Relaxed structures: CdSnO2

In CdSnO2, every Cd atom was replaced by Mg, Zn or Ge. Each began in the structure of CdSnO2, and the atoms and the lattice relaxed within its symmetry.

CdSnO2 (P4mm), unstable to distortion according to a learned potential, relaxed in rev-vdW-DF2 (VASP):
{"group": "P4mm", "cell": {"a": 4.052, "c": 16.629}, "sites": [["Cd", "1a", 0, 0, 0.0809], ["Cd", "1b", 0.5, 0.5, 0.1695], ["Cd", "1b", 0.5, 0.5, 0.4364], ["Cd", "1b", 0.5, 0.5, 0.6975], ["O", "2c", 0, 0.5, 0.0295], ["O", "2c", 0, 0.5, 0.2289], ["O", "2c", 0, 0.5, 0.4907], ["O", "2c", 0, 0.5, 0.7512], ["Sn", "1a", 0, 0, 0.2911], ["Sn", "1a", 0, 0, 0.5511], ["Sn", "1a", 0, 0, 0.8113], ["Sn", "1b", 0.5, 0.5, 0.9616]]}

MgSnO2 (P4mm), unstable to distortion according to a learned potential, relaxed in rev-vdW-DF2 (VASP):
{"group": "P4mm", "cell": {"a": 3.886, "c": 17.348}, "sites": [["Mg", "1a", 0, 0, 0.056], ["Mg", "1b", 0.5, 0.5, 0.1756], ["Mg", "1b", 0.5, 0.5, 0.4574], ["Mg", "1b", 0.5, 0.5, 0.7329], ["O", "2c", 0, 0.5, 0.0332], ["O", "2c", 0, 0.5, 0.2084], ["O", "2c", 0, 0.5, 0.4845], ["O", "2c", 0, 0.5, 0.7589], ["Sn", "1a", 0, 0, 0.2734], ["Sn", "1a", 0, 0, 0.548], ["Sn", "1a", 0, 0, 0.8216], ["Sn", "1b", 0.5, 0.5, 0.9649]]}

ZnSnO2 (P4mm), unstable to distortion according to a learned potential, relaxed in rev-vdW-DF2 (VASP):
{"group": "P4mm", "cell": {"a": 3.888, "c": 17.118}, "sites": [["O", "2c", 0, 0.5, 0.032], ["O", "2c", 0, 0.5, 0.2166], ["O", "2c", 0, 0.5, 0.4849], ["O", "2c", 0, 0.5, 0.7507], ["Sn", "1a", 0, 0, 0.2829], ["Sn", "1a", 0, 0, 0.5503], ["Sn", "1a", 0, 0, 0.8155], ["Sn", "1b", 0.5, 0.5, 0.9642], ["Zn", "1a", 0, 0, 0.0624], ["Zn", "1b", 0.5, 0.5, 0.1821], ["Zn", "1b", 0.5, 0.5, 0.4539], ["Zn", "1b", 0.5, 0.5, 0.7204]]}

GeSnO2 (P4mm), relaxed in rev-vdW-DF2 (VASP):
{"group": "P4mm", "cell": {"a": 3.727, "c": 18.531}, "sites": [["Ge", "1a", 0, 0, 0.0651], ["Ge", "1b", 0.5, 0.5, 0.191], ["Ge", "1b", 0.5, 0.5, 0.4409], ["Ge", "1b", 0.5, 0.5, 0.6904], ["O", "2c", 0, 0.5, 0.0104], ["O", "2c", 0, 0.5, 0.245], ["O", "2c", 0, 0.5, 0.4944], ["O", "2c", 0, 0.5, 0.7438], ["Sn", "1a", 0, 0, 0.3104], ["Sn", "1a", 0, 0, 0.5597], ["Sn", "1a", 0, 0, 0.8089], ["Sn", "1b", 0.5, 0.5, 0.946]]}

ZnSnO2 (P4mm), held on the lattice of CdSnO2, relaxed in rev-vdW-DF2 (VASP):
{"group": "P4mm", "cell": {"a": 4.052, "c": 16.632}, "sites": [["O", "2c", 0, 0.5, 0.0263], ["O", "2c", 0, 0.5, 0.2223], ["O", "2c", 0, 0.5, 0.4854], ["O", "2c", 0, 0.5, 0.7465], ["Sn", "1a", 0, 0, 0.2872], ["Sn", "1a", 0, 0, 0.5494], ["Sn", "1a", 0, 0, 0.8098], ["Sn", "1b", 0.5, 0.5, 0.9617], ["Zn", "1a", 0, 0, 0.0515], ["Zn", "1b", 0.5, 0.5, 0.195], ["Zn", "1b", 0.5, 0.5, 0.4608], ["Zn", "1b", 0.5, 0.5, 0.7237]]}
